EuPtCl4 (Pbcn)

The starting structure is that of BaPdCl4 (Pbcn), with Ba replaced by Eu, and Pd replaced by Pt.

VASP relaxed the atoms and the lattice in PBE+U, with PBE PAW potentials (Cl, Eu, Pt), a 520 eV cutoff, Gaussian smearing of 0.05 eV, U = 6 eV on Eu f and 3×2×3 k-points along the computed cell's own vectors. The spins are collinear and spin–orbit coupling is left out, so no moment has an orbital part. An atom's moment is the part within a sphere round it, so the atoms' moments needn't add up to the cell's. In a test, a search of spin orders like the one below ended with antiparallel spins for three in four known antiferromagnets, and with parallel ones for seven in eight ferromagnets.

Computing times, on virtual CPUs of a shared Intel Xeon server
Method | k-points | Work | Runs | Total CPU time
PBE+U (VASP) | 3×2×3 | 1 cell of 24 atoms, relaxed | 4 | 8.8 h
A total includes any relaxation, mostly from another method's geometry, and further runs for band edges, spin states, other properties or references, whose cells and meshes can differ.

The PBE+U formation energy is against the pure elements, each relaxed by the same method. It includes the fitted corrections of Wang et al. (2021) that the Materials Project uses: −0.614 eV for each Cl. In a test on known compounds, such values lay typically 0.05 eV per atom from measured enthalpies, and over 0.18 in one case of ten. It doesn't show whether the crystal is stable against other compounds.

The crystal is orthorhombic (Pbcn). Its 24-atom cell in JSON:
{"lattice_angstrom": [[6.8713, 0.0, 0.0], [0.0, 12.4073, 0.0], [0.0, 0.0, 7.2874]], "species": ["Cl", "Cl", "Cl", "Cl", "Cl", "Cl", "Cl", "Cl", "Cl", "Cl", "Cl", "Cl", "Cl", "Cl", "Cl", "Cl", "Eu", "Eu", "Eu", "Eu", "Pt", "Pt", "Pt", "Pt"], "fractional": [[0.8766, 0.1741, 0.481], [0.3766, 0.3259, 0.519], [0.6234, 0.3259, 0.981], [0.1234, 0.1741, 0.019], [0.1234, 0.8259, 0.519], [0.6234, 0.6741, 0.481], [0.3766, 0.6741, 0.019], [0.8766, 0.8259, 0.981], [0.8018, 0.5636, 0.9115], [0.3018, 0.9364, 0.0885], [0.6982, 0.9364, 0.4115], [0.1982, 0.5636, 0.5885], [0.1982, 0.4364, 0.0885], [0.6982, 0.0636, 0.9115], [0.3018, 0.0636, 0.5885], [0.8018, 0.4364, 0.4115], [0.5, 0.8567, 0.75], [0.0, 0.6433, 0.25], [0.5, 0.1433, 0.25], [0.0, 0.3567, 0.75], [0.0, 0.0, 0.5], [0.5, 0.5, 0.5], [0.5, 0.5, 0.0], [0.0, 0.0, 0.0]]}

Spin moments in μB, in the same order of atoms:
PBE+U: −0.01 −0.01 −0.01 −0.01 −0.01 −0.01 −0.01 −0.01 −0.01 −0.01 −0.01 −0.01 −0.01 −0.01 −0.01 −0.01 6.74 6.74 6.74 6.74 0.00 0.00 0.00 0.00

Net spin moment of the 24-atom cell: PBE+U gives 28.00 μB
Formation energy: PBE+U gives −1.813 eV/atom
Volume: PBE+U gives 25.89 Å³ per atom

In PBE+U the state given has parallel spins, and a gap at the computed k-points. Its spins started with sizes of 7 μB on Eu. The crystal was first relaxed from a start with parallel spins, and two other patterns of signs were then tried at that geometry. The first state is the one given. The nearest other had antiparallel spins that cancel, and lay within 1 meV per atom of Eu of it, above or below. So small a difference leaves the true order open. The relaxation kept the symmetry of the atoms and their starting spins. Any distortions of under 0.02 Å were then averaged out.